Relaxed structures: Ga4P2AsSb

Biaxial strain was applied to Ga4P2AsSb in the (110) plane. Positive strain is tensile. The atoms and the rest of the lattice relaxed, so that the only stress is the imposed one.

Ga4P2AsSb (I-4), -0.8% biaxial strain in the (110) plane, relaxed in PBEsol (VASP):
{"group": "C2", "cell": {"a": 7.945, "b": 11.182, "c": 5.654, "beta": 134.63}, "sites": [["As", "2a", 0, 0.4995, 0], ["Ga", "4c", 0.2248, 0.8797, 0.4861], ["Ga", "4c", 0.2382, 0.6212, 0.9628], ["P", "2a", 0, 0.9997, 0], ["P", "2b", 0, 0.7497, 0.5], ["Sb", "2b", 0, 0.2492, 0.5]]}

Ga4P2AsSb (I-4), +0.8% biaxial strain in the (110) plane, relaxed in PBEsol (VASP):
{"group": "C2", "cell": {"a": 7.975, "b": 11.362, "c": 5.674, "beta": 134.65}, "sites": [["As", "2a", 0, 0.5005, 0], ["Ga", "4c", 0.2249, 0.1204, 0.4861], ["Ga", "4c", 0.2384, 0.3787, 0.9632], ["P", "2a", 0, 0.0003, 0], ["P", "2b", 0, 0.2503, 0.5], ["Sb", "2b", 0, 0.7507, 0.5]]}

Ga4P2AsSb (I-4), +1.6% biaxial strain in the (110) plane, relaxed in PBEsol (VASP):
{"group": "C2", "cell": {"a": 7.943, "b": 11.452, "c": 5.685, "beta": 134.31}, "sites": [["As", "2a", 0, 0.5008, 0], ["Ga", "4c", 0.225, 0.1201, 0.4859], ["Ga", "4c", 0.2383, 0.3783, 0.9631], ["P", "2a", 0, 0.0005, 0], ["P", "2b", 0, 0.2505, 0.5], ["Sb", "2b", 0, 0.7513, 0.5]]}

Ga4P2AsSb (I-4), +1.6% biaxial strain in the (110) plane, other dimensions held, relaxed in PBEsol (VASP):
{"group": "C2", "cell": {"a": 8.009, "b": 11.452, "c": 5.709, "beta": 134.55}, "sites": [["As", "2a", 0, 0.4995, 0], ["Ga", "4c", 0.225, 0.1215, 0.9635], ["Ga", "4c", 0.239, 0.3796, 0.5139], ["P", "2a", 0, 0.9997, 0], ["P", "2b", 0, 0.2497, 0.5], ["Sb", "2b", 0, 0.7492, 0.5]]}
